Hf3TiCN3 (Amm2)

The starting structure is that of HfN (Fm-3m), with 1/4 of the Hf replaced by Ti and 1/4 of the N replaced by C in one ordered arrangement.

Method
Structure relaxed by r2SCAN in our DFT code. Relaxed separately: the machine-learned potential MACE-MPA-0.

Computing times, on virtual CPUs of a shared AMD EPYC server
Method | k-points | One run
r2SCAN (our DFT code) | 11×7×7 | 84 s on 1 CPU
r2SCAN (VASP) | 11×7×7 | not given
r2SCAN+D3(BJ)-ATM (our DFT code) | 11×7×7 | 63 s on 1 CPU
HSE06 (our DFT code) | 9×6×6 | 89 s on 4 CPUs
HISS+SOC (our DFT code) | 9×6×6 | 3.8 min on 16 CPUs
MACE-MPA-0 | n/a | under 1 s on 1 CPU
PBEsol+DMFT (w2dynamics) | 12×8×8 | not given
One run is the wall time to compute the 8-atom cell from scratch, at fixed geometry with those k-points, plus any analysis of its bands, orbitals and charges, which differs between methods. DMFT's k-points and times are for primitive cells, which can have fewer atoms, and one run covers its bands and all the iterations of its loop.

The formation energy's elemental references include diamond-cubic C. The density of states is a broadened average over interpolated bands, and can be 20% or more from the value at the Fermi level itself. The k-mesh alone can make changes of about 3% in the density of states, so its trend here is hardly resolved.

Structure
The crystal is orthorhombic (Amm2). Its primitive cell in extended XYZ format, in Å:
8
Lattice="3.1857 0 0 0 3.182 4.4847 0 -3.182 4.4847" pbc="T T T"
C 0 0 6.697
N 0 0 2.258
N 1.593 1.573 4.487
N 1.593 -1.573 4.487
Ti 0 0 4.541
Hf 0 0 8.935
Hf 1.593 -1.581 6.722
Hf 1.593 1.581 6.722

Properties
Property | Method and value
Formation energy (eV/atom) | r2SCAN gives −1.727, MACE-MPA-0 gives −1.638
Volume per atom (Å³) | r2SCAN gives 11.36, MACE-MPA-0 gives 11.34
Bulk modulus (GPa) | MACE-MPA-0 gives 269
Density of states at E_F (states/eV per atom) | r2SCAN gives 0.30

It has no band gap in r2SCAN, and the states at the Fermi level are mainly Ti d and Hf d. It has none in HSE06 or HISS+SOC either. Dynamical mean-field theory (PBEsol+DMFT in w2dynamics; U = 4.6 eV and J = 0.57 eV on Ti d; a static U of 6 eV on N p) describes the paramagnet at 600 K. Such results depend on U and J, and some true Mott insulators stay metals. The paramagnet is a Fermi liquid. It has a mass enhancement of 1.1 and no large unscreened d moment.

Stability
At 0 K, MACE-MPA-0 finds no imaginary vibration in a supercell of 64 atoms.